Hexagonal LaScNi4 from first principles

LaScNi4 was modelled from LaScCu4 (P6/mmm) by replacing Cu by Ni.

Structure relaxed by r2SCAN in the program VASP. Relaxed separately: PBEsol (VASP), the machine-learned potential PET-OMat-S and BEEF-vdW (VASP).

Computing times, on virtual CPUs of a shared Intel Xeon server
Method | k-points | One run
r2SCAN (VASP) | 10×10×6 | 3.9 min on 12 CPUs
PBEsol (VASP) | 10×10×6 | 3.3 min on 2 CPUs
BEEF-vdW (VASP) | 10×10×6 | 6.9 min on 2 CPUs
PET-OMat-S | n/a | under 1 s on 1 CPU
One run is the wall time to compute the 6-atom cell from scratch, at fixed geometry with those k-points, plus any analysis of its bands, orbitals and charges, which differs between methods.

r2SCAN tends to overstate a metal's moments. BEEF-vdW is a GGA with nonlocal correlation for dispersion forces, fitted with surface chemistry in mind. The density of states is a broadened average over interpolated bands, and can be 20% or more from the value at the Fermi level itself. The spins were started parallel, and another order may lie lower.

Hexagonal, P6/mmm (No. 191), with a = 3.982 Å, c = 7.358 Å
Sc 1b (0, 0, 1/2)
Ni 4h (1/3, 2/3, 0.290)
La 1a (0, 0, 0)

Formation energy (eV/atom): r2SCAN gives −0.302, PBEsol gives −0.306, PET-OMat-S gives −0.333, BEEF-vdW gives −0.363
Spin moment per atom (μB): r2SCAN gives 0.18, PBEsol gives 0.04, BEEF-vdW gives 0.03
Volume per atom (Å³): r2SCAN gives 16.84, PBEsol gives 16.29, PET-OMat-S gives 16.91, BEEF-vdW gives 17.28
Bulk modulus (GPa): PET-OMat-S gives 97
Density of states within 0.4 eV of E_F (states/eV per atom): r2SCAN gives 0.73, PBEsol gives 0.89, BEEF-vdW gives 0.91

It has no band gap in r2SCAN, and the states at the Fermi level are mainly Ni d.

At 0 K, PET-OMat-S finds it unstable, with imaginary vibration in a supercell of 24 atoms (down to 49i cm⁻¹).